Relaxed structures: HMnO2

One point defect at a time was put into HMnO2: H vacancy; O vacancy (3-fold site); O vacancy (4-fold site). The perfect cell has 32 atoms. Its lattice was held, and the atoms relaxed.

HMnO2 (P21/c), spin-polarized, relaxed in r2SCAN:
{"group": "P2_1/c", "cell": {"a": 5.286, "b": 5.272, "c": 5.328, "beta": 114.51}, "sites": [["H", "4e", 0.2172, 0.0256, 0.2704], ["Mn", "4e", 0.2654, 0.5114, 0.2544], ["O", "4e", 0.1251, 0.1232, 0.3721], ["O", "4e", 0.3747, 0.6278, 0.6178]]}

HMnO2 (P21/c), spin-polarized, relaxed in PBEsol:
{"group": "P2_1/c", "cell": {"a": 5.218, "b": 5.205, "c": 5.275, "beta": 114.52}, "sites": [["H", "4e", 0.2246, 0.0193, 0.2669], ["Mn", "4e", 0.2636, 0.5081, 0.255], ["O", "4e", 0.1268, 0.1233, 0.3707], ["O", "4e", 0.3728, 0.6279, 0.622]]}

A neutral H vacancy in HMnO2 (P21/c), 32-atom cell, spin-polarized, relaxed in r2SCAN:
31
Lattice="3.1203 0 4.8189 -5.2854 5.2716 0.049 -5.2854 -5.2716 0.049" pbc="T T T"
O -3.503 -0.729 0.612
O -6.186 3.548 0.627
O -6.226 -2.001 0.689
O -8.816 -0.641 0.651
Mn -1.816 -0.199 1.122
H -6.94 -2.511 1.19
Mn -7.209 0.129 1.249
Mn -4.441 -2.602 1.291
H 0.594 0.127 1.315
Mn -4.474 2.751 1.277
H -4.7 0.189 1.376
O -0.167 0.595 1.796
O -2.904 -3.405 1.946
O -5.412 0.695 1.85
O -2.847 1.934 1.893
O -2.011 -0.691 3.045
O -4.646 3.356 3.044
O -4.658 -1.966 3.05
O -7.273 -0.643 3.08
H -2.722 -0.123 3.481
H -7.967 -0.14 3.583
Mn -3.038 -2.709 3.653
Mn -0.244 -0.067 3.666
Mn -5.495 -0.04 3.703
Mn -3.044 2.623 3.665
H -0.544 -2.775 3.75
H -0.563 2.514 3.761
O -1.236 -3.302 4.246
O 1.391 0.647 4.311
O -3.869 0.704 4.293
O -1.266 1.993 4.26

A neutral H vacancy in HMnO2 (P21/c), 32-atom cell, spin-polarized, relaxed in PBEsol (doubtful):
31
Lattice="3.0772 0 4.7687 -5.2181 5.2051 0.0522 -5.2181 -5.2051 0.0522" pbc="T T T"
O -3.516 -0.721 0.628
O -6.051 3.402 0.599
O -6.162 -1.974 0.689
O -8.723 -0.665 0.669
Mn -1.823 -0.153 1.144
H -6.907 -2.506 1.2
Mn -7.123 0.12 1.245
Mn -4.389 -2.573 1.277
H 0.607 0.103 1.296
H -4.608 0.153 1.342
Mn -4.436 2.697 1.26
O -0.151 0.617 1.785
O -5.331 0.708 1.824
O -2.856 -3.367 1.904
O -2.801 1.948 1.858
O -4.612 -1.917 3.035
O -2 -0.686 3.044
O -4.61 3.33 3.042
O -7.199 -0.631 3.065
H -2.724 -0.106 3.504
Mn -2.996 -2.666 3.612
H -7.927 -0.108 3.578
Mn -0.245 -0.056 3.639
Mn -2.983 2.592 3.637
H -0.494 -2.704 3.696
Mn -5.443 -0.027 3.675
H -0.495 2.482 3.695
O -1.206 -3.27 4.191
O -3.821 0.699 4.239
O 1.38 0.657 4.219
O -1.212 1.922 4.191

A neutral O vacancy (3-fold site) in HMnO2 (P21/c), 32-atom cell, spin-polarized, relaxed in r2SCAN:
31
Lattice="3.1203 0 4.8189 -5.2854 5.2716 0.049 -5.2854 -5.2716 0.049" pbc="T T T"
O -6.161 -1.979 0.625
O -3.607 -0.625 0.626
O -8.849 -0.696 0.662
O -6.27 3.279 0.718
Mn -4.467 -2.607 1.181
Mn -7.182 -0.01 1.245
Mn -1.928 -0.002 1.188
H -6.972 2.722 1.216
Mn -4.449 2.763 1.247
H -4.717 0.142 1.401
H 0.58 0.144 1.352
H -1.947 2.507 1.363
O -0.159 0.623 1.837
O -2.673 1.964 1.831
O -2.824 -3.324 1.87
O -5.428 0.688 1.872
O -4.699 -1.981 3.07
O -7.324 -0.687 3.115
O -2.057 -0.642 3.058
O -4.772 3.338 3.172
H -5.404 -2.511 3.474
H -8.05 -0.165 3.572
H -2.785 -0.155 3.561
H -5.488 2.751 3.584
Mn -2.944 -2.744 3.692
Mn -0.27 -0.088 3.662
Mn -3.013 2.529 3.73
Mn -5.596 0.08 3.755
O 1.33 0.662 4.243
O -1.261 -3.369 4.258
O -3.89 0.677 4.304

A neutral O vacancy (3-fold site) in HMnO2 (P21/c), 32-atom cell, spin-polarized, relaxed in PBEsol:
31
Lattice="3.0772 0 4.7687 -5.2181 5.2051 0.0522 -5.2181 -5.2051 0.0522" pbc="T T T"
O -6.112 -1.95 0.639
O -3.57 -0.626 0.634
O -8.756 -0.687 0.685
O -6.186 3.216 0.703
Mn -4.424 -2.573 1.185
Mn -7.088 -0.016 1.238
Mn -1.894 -0.007 1.178
H -6.946 2.645 1.224
Mn -4.414 2.7 1.239
H 0.61 0.103 1.308
H -1.906 2.503 1.31
H -4.616 0.117 1.36
O -2.761 -3.256 1.829
O -0.143 0.622 1.803
O -2.654 1.939 1.799
O -5.351 0.676 1.851
O -2.038 -0.642 3.035
O -4.654 -1.961 3.063
O -7.243 -0.673 3.097
O -4.693 3.297 3.145
H -5.367 -2.498 3.495
H -2.783 -0.115 3.544
H -7.989 -0.13 3.568
Mn -0.276 -0.064 3.623
H -5.429 2.699 3.585
Mn -2.901 -2.69 3.654
Mn -5.522 0.074 3.718
Mn -2.942 2.518 3.683
O -1.229 -3.309 4.208
O -3.822 0.673 4.243
O 1.339 0.661 4.185

A neutral O vacancy (4-fold site) in HMnO2 (P21/c), 32-atom cell, spin-polarized, relaxed in r2SCAN:
31
Lattice="3.1203 0 4.8189 -5.2854 5.2716 0.049 -5.2854 -5.2716 0.049" pbc="T T T"
O -8.827 -0.655 0.62
O -3.554 -0.686 0.612
O -6.185 3.319 0.649
O -6.288 -1.971 0.757
H -6.997 -2.519 1.241
Mn -4.417 -2.543 1.202
Mn -7.159 -0.018 1.213
Mn -1.883 -0.007 1.184
H 0.587 0.163 1.329
Mn -4.474 2.737 1.269
H -1.982 -2.731 1.376
H -4.66 0.143 1.364
O -2.721 -3.284 1.825
O -5.404 0.626 1.843
O -0.119 0.687 1.815
O -2.848 1.974 1.899
O -2.026 -0.683 3.049
O -4.647 3.376 3.04
O -7.273 -0.632 3.101
H -2.732 -0.131 3.519
H -8.006 -0.148 3.589
Mn -2.989 -2.743 3.692
H -0.458 -2.74 3.663
Mn -0.23 -0.064 3.656
Mn -5.567 0.104 3.738
H -0.565 2.519 3.748
Mn -3.037 2.608 3.677
O -1.122 -3.331 4.148
O 1.398 0.701 4.25
O -1.214 1.978 4.224
O -3.862 0.64 4.27

A neutral O vacancy (4-fold site) in HMnO2 (P21/c), 32-atom cell, spin-polarized, relaxed in PBEsol:
31
Lattice="3.0772 0 4.7687 -5.2181 5.2051 0.0522 -5.2181 -5.2051 0.0522" pbc="T T T"
O -3.532 -0.688 0.624
O -6.216 -1.948 0.741
O -8.739 -0.649 0.653
O -6.135 3.255 0.668
H -6.953 -2.518 1.241
Mn -4.386 -2.537 1.212
Mn -7.071 -0.019 1.217
Mn -1.863 -0.011 1.174
H -1.92 -2.657 1.318
H -4.573 0.095 1.336
H 0.617 0.127 1.287
Mn -4.42 2.681 1.263
O -2.701 -3.222 1.809
O -5.329 0.617 1.83
O -0.114 0.673 1.783
O -2.785 1.947 1.862
O -2.011 -0.67 3.031
O -4.602 3.316 3.031
O -7.2 -0.632 3.089
H -2.741 -0.102 3.514
Mn -2.953 -2.674 3.638
H -0.428 -2.689 3.622
H -7.946 -0.105 3.583
Mn -0.233 -0.05 3.62
Mn -2.987 2.582 3.635
Mn -5.493 0.078 3.705
H -0.497 2.514 3.701
O -1.13 -3.292 4.109
O -3.802 0.646 4.227
O 1.4 0.695 4.187
O -1.178 1.968 4.173
